Crystal record: Ag2BiGaSe4 (P-1)

This crystal was modelled from Ag2BiInSe4 (C2/m) by replacing In by Ga, then rearranging the Ag and Ga atoms into a pattern of space group P-1.

r2SCAN: meta-GGA DFT (VASP), gave the structure
HSE06: hybrid DFT (VASP), at the r2SCAN geometry
PBEsol: plane-wave DFT (VASP), relaxed for itself

Computing times, on virtual CPUs of a shared Intel Xeon server
Method | k-points | One run
r2SCAN (VASP) | 5×5×5 | 8.4 min on 16 CPUs
PBEsol (VASP) | 5×5×5 | 3.4 min on 12 CPUs
MS-PBEl (VASP) | 5×5×5 | 7.1 min on 16 CPUs
HSE06 (VASP) | 3×3×3 | 45 min on 16 CPUs
One run is the wall time to compute the 16-atom cell from scratch, at fixed geometry with those k-points, plus any analysis of its bands, orbitals and charges, which differs between methods.

An atom moved by 1.4 Å as the cell relaxed, so its bonds may not be those that it was built with. The cell's proportions changed by 44% as it relaxed. Spin-orbit coupling is left out of the properties listed below, though the crystal holds Bi.

Band gap (eV): r2SCAN gives 1.02, HSE06 gives 1.49, PBEsol gives 0.54
Formation energy (eV/atom): r2SCAN gives −0.391, PBEsol gives −0.290
Volume per atom (Å³): r2SCAN gives 26.64, PBEsol gives 25.58
Harmonic-mean electron mass (m_e): r2SCAN gives 0.303, PBEsol gives 0.268

In r2SCAN the gap is indirect; the valence edge is mainly Se p and Ag d.

At 0 K, the machine-learned potential PET-MAD-S 1.6 finds no imaginary vibration in a supercell of 64 atoms.

The crystal is triclinic (P-1). Its primitive cell in extended XYZ format, in Å:
16
Lattice="7.0457 3.0128 0.1699 1.1832 8.1248 -0.7046 -1.4795 -4.855 8.3102" pbc="T T T"
Se 1.582 -0.072 2.744
Se 1.935 4.298 2.223
Se 5.407 6.047 5.2
Se 4.576 2.293 5.384
Se 6.067 9.408 0.317
Se 5.747 5.362 1.48
Se 0.411 -3.142 6.648
Se 1.274 0.937 7.106
Ag 2.859 0.037 5.093
Ag 3.298 2.183 3.035
Ag 0.232 -1.493 4.579
Ag 5.926 3.713 3.549
Ga 3.897 4.475 6.279
Ga 3.444 5.87 1.144
Bi 6.661 6.311 7.641
Bi 0.68 4.034 -0.218